Relaxed structures: MnPd3Al4

Films of MnPd3Al4 with (110) faces were cut to different thicknesses. Each has the bulk's composition, and bare surfaces. The in-plane lattice was held at the bulk's, and all atoms relaxed.

MnPd3Al4 (P4/mmm), spin-polarized, relaxed in r2SCAN (doubtful):
{"group": "P4/mmm", "cell": {"a": 2.995, "c": 12.65}, "sites": [["Al", "2h", 0.5, 0.5, 0.1274], ["Al", "2h", 0.5, 0.5, 0.3765], ["Mn", "1a", 0, 0, 0], ["Pd", "1b", 0, 0, 0.5], ["Pd", "2g", 0, 0, 0.2522]]}

The (110) surface of MnPd3Al4 (P4/mmm), 4.2 Å film, spin-polarized, relaxed in PBEsol:
16
Lattice="12.3639 0 0 0 4.1938 0 0 0 15.0979" pbc="T T F"
Al 1.691 0 6.515
Al 4.673 0 6.464
Al 7.691 0 6.464
Al 10.673 0 6.515
Pd 3.19 2.097 6.462
Pd 6.182 2.097 6.506
Pd 9.174 2.097 6.462
Mn 0 2.097 6.682
Mn 0 0 8.416
Pd 3.19 0 8.636
Pd 6.182 0 8.591
Pd 9.174 0 8.636
Al 1.691 2.097 8.583
Al 4.673 2.097 8.633
Al 7.691 2.097 8.633
Al 10.673 2.097 8.583

The (110) surface of MnPd3Al4 (P4/mmm), 4.2 Å film, spin-polarized, relaxed in r2SCAN:
16
Lattice="12.6497 0 0 0 4.2358 0 0 0 15.0979" pbc="T T F"
Pd 3.344 2.118 6.435
Pd 9.306 2.118 6.435
Al 4.825 0 6.488
Al 7.824 0 6.488
Pd 6.325 2.118 6.477
Al 1.862 0 6.585
Al 10.787 0 6.585
Mn 0 2.118 6.615
Mn 0 0 8.482
Al 1.862 2.118 8.513
Al 10.787 2.118 8.513
Pd 6.325 0 8.621
Al 4.825 2.118 8.61
Al 7.824 2.118 8.61
Pd 3.344 0 8.663
Pd 9.306 0 8.663

The (110) surface of MnPd3Al4 (P4/mmm), 6.3 Å film, spin-polarized, relaxed in PBEsol:
24
Lattice="12.3639 0 0 0 4.1938 0 0 0 17.1957" pbc="T T F"
Al 4.646 0 6.351
Al 7.717 0 6.351
Al 1.556 0 6.472
Al 10.808 0 6.472
Pd 3.13 2.097 6.536
Pd 6.182 2.097 6.548
Pd 9.234 2.097 6.536
Mn 0 2.097 6.696
Mn 0 0 8.598
Pd 3.169 0 8.598
Pd 6.182 0 8.598
Pd 9.195 0 8.598
Al 1.628 2.097 8.598
Al 4.658 2.097 8.598
Al 7.706 2.097 8.598
Al 10.736 2.097 8.598
Mn 0 2.097 10.5
Pd 6.182 2.097 10.648
Al 1.556 0 10.724
Al 10.808 0 10.724
Pd 3.13 2.097 10.66
Pd 9.234 2.097 10.66
Al 4.646 0 10.844
Al 7.717 0 10.844

The (110) surface of MnPd3Al4 (P4/mmm), 6.3 Å film, spin-polarized, relaxed in r2SCAN (doubtful):
24
Lattice="12.6497 0 0 0 4.2358 0 0 0 17.1957" pbc="T T F"
Al 4.81 0 6.331
Al 7.84 0 6.331
Al 1.778 0 6.535
Al 10.872 0 6.535
Pd 3.311 2.118 6.532
Pd 6.325 2.118 6.527
Pd 9.339 2.118 6.532
Mn 0 2.118 6.636
Mn 0 0 8.598
Pd 3.355 0 8.598
Pd 6.325 0 8.598
Pd 9.295 0 8.598
Al 1.804 2.118 8.598
Al 4.823 2.118 8.598
Al 7.827 2.118 8.598
Al 10.845 2.118 8.598
Mn 0 2.118 10.56
Al 1.778 0 10.66
Al 10.872 0 10.66
Pd 3.311 2.118 10.664
Pd 6.325 2.118 10.668
Pd 9.339 2.118 10.664
Al 4.81 0 10.864
Al 7.84 0 10.864

The (110) surface of MnPd3Al4 (P4/mmm), 8.4 Å film, spin-polarized, relaxed in PBEsol:
32
Lattice="12.3639 0 0 0 4.1938 0 0 0 19.2936" pbc="T T F"
Al 4.632 0 6.35
Al 7.732 0 6.35
Al 1.558 0 6.489
Al 10.806 0 6.489
Pd 3.093 2.097 6.53
Pd 6.182 2.097 6.487
Pd 9.271 2.097 6.53
Mn 0 2.097 6.711
Al 4.663 2.097 8.511
Al 7.701 2.097 8.511
Mn 0 0 8.632
Pd 3.153 0 8.641
Pd 6.182 0 8.635
Pd 9.211 0 8.641
Al 1.575 2.097 8.614
Al 10.789 2.097 8.614
Al 1.575 0 10.68
Al 10.789 0 10.68
Mn 0 2.097 10.662
Pd 3.153 2.097 10.653
Pd 6.182 2.097 10.659
Pd 9.211 2.097 10.653
Al 4.663 0 10.783
Al 7.701 0 10.783
Mn 0 0 12.583
Pd 3.093 0 12.764
Pd 6.182 0 12.807
Pd 9.271 0 12.764
Al 1.558 2.097 12.805
Al 10.806 2.097 12.805
Al 4.632 2.097 12.944
Al 7.732 2.097 12.944

The (110) surface of MnPd3Al4 (P4/mmm), 8.4 Å film, spin-polarized, relaxed in r2SCAN:
32
Lattice="12.6497 0 0 0 4.2358 0 0 0 19.2936" pbc="T T F"
Al 4.775 0 6.379
Al 7.875 0 6.379
Al 1.714 0 6.502
Al 10.936 0 6.502
Pd 3.235 2.118 6.524
Pd 6.325 2.118 6.498
Pd 9.414 2.118 6.524
Mn 0 2.118 6.574
Al 4.792 2.118 8.51
Al 7.858 2.118 8.51
Mn 0 0 8.606
Pd 3.264 0 8.649
Pd 6.325 0 8.639
Pd 9.386 0 8.649
Al 1.68 2.118 8.575
Al 10.97 2.118 8.575
Pd 3.264 2.118 10.644
Pd 9.386 2.118 10.644
Al 1.68 0 10.719
Al 10.97 0 10.719
Mn 0 2.118 10.688
Pd 6.325 2.118 10.655
Al 4.792 0 10.783
Al 7.858 0 10.783
Mn 0 0 12.719
Pd 3.235 0 12.769
Pd 6.325 0 12.796
Pd 9.414 0 12.769
Al 1.714 2.118 12.792
Al 10.936 2.118 12.792
Al 4.775 2.118 12.915
Al 7.875 2.118 12.915

The (110) surface of MnPd3Al4 (P4/mmm), 10.5 Å film, spin-polarized, relaxed in PBEsol:
40
Lattice="12.3639 0 0 0 4.1938 0 0 0 21.3914" pbc="T T F"
Al 4.627 0 6.349
Al 7.737 0 6.349
Al 1.547 0 6.482
Al 10.817 0 6.482
Pd 3.078 2.097 6.53
Pd 6.182 2.097 6.471
Pd 9.286 2.097 6.53
Mn 0 2.097 6.712
Al 4.656 2.097 8.505
Al 7.708 2.097 8.505
Mn 0 0 8.628
Pd 3.117 0 8.641
Pd 6.182 0 8.6
Pd 9.247 0 8.641
Al 1.558 2.097 8.629
Al 10.806 2.097 8.629
Al 1.503 0 10.696
Al 4.663 0 10.696
Al 7.701 0 10.696
Al 10.861 0 10.696
Mn 0 2.097 10.696
Pd 3.121 2.097 10.696
Pd 6.182 2.097 10.696
Pd 9.243 2.097 10.696
Mn 0 0 12.763
Pd 3.117 0 12.75
Pd 6.182 0 12.792
Pd 9.247 0 12.75
Al 1.558 2.097 12.762
Al 10.806 2.097 12.762
Al 4.656 2.097 12.887
Al 7.708 2.097 12.887
Mn 0 2.097 14.679
Al 1.547 0 14.909
Al 10.817 0 14.909
Pd 3.078 2.097 14.861
Pd 6.182 2.097 14.92
Pd 9.286 2.097 14.861
Al 4.627 0 15.043
Al 7.737 0 15.043

The (110) surface of MnPd3Al4 (P4/mmm), 10.5 Å film, spin-polarized, relaxed in r2SCAN (doubtful):
40
Lattice="12.6497 0 0 0 4.2358 0 0 0 21.3914" pbc="T T F"
Al 4.769 0 6.379
Al 7.881 0 6.379
Al 1.732 0 6.457
Al 10.918 0 6.457
Mn 0 2.118 6.49
Pd 3.234 2.118 6.508
Pd 6.325 2.118 6.498
Pd 9.416 2.118 6.508
Al 4.774 2.118 8.52
Al 7.876 2.118 8.52
Mn 0 0 8.554
Pd 3.224 0 8.647
Pd 6.325 0 8.614
Pd 9.425 0 8.647
Al 1.665 2.118 8.559
Al 10.984 2.118 8.559
Al 1.591 0 10.696
Al 4.78 0 10.696
Al 7.869 0 10.696
Al 11.058 0 10.696
Mn 0 2.118 10.696
Pd 3.203 2.118 10.696
Pd 6.325 2.118 10.696
Pd 9.447 2.118 10.696
Pd 3.224 0 12.744
Pd 9.425 0 12.744
Mn 0 0 12.838
Pd 6.325 0 12.777
Al 1.665 2.118 12.833
Al 10.984 2.118 12.833
Al 4.774 2.118 12.872
Al 7.876 2.118 12.872
Al 1.732 0 14.934
Al 10.918 0 14.934
Mn 0 2.118 14.901
Pd 3.234 2.118 14.883
Pd 6.325 2.118 14.893
Pd 9.416 2.118 14.883
Al 4.769 0 15.012
Al 7.881 0 15.012
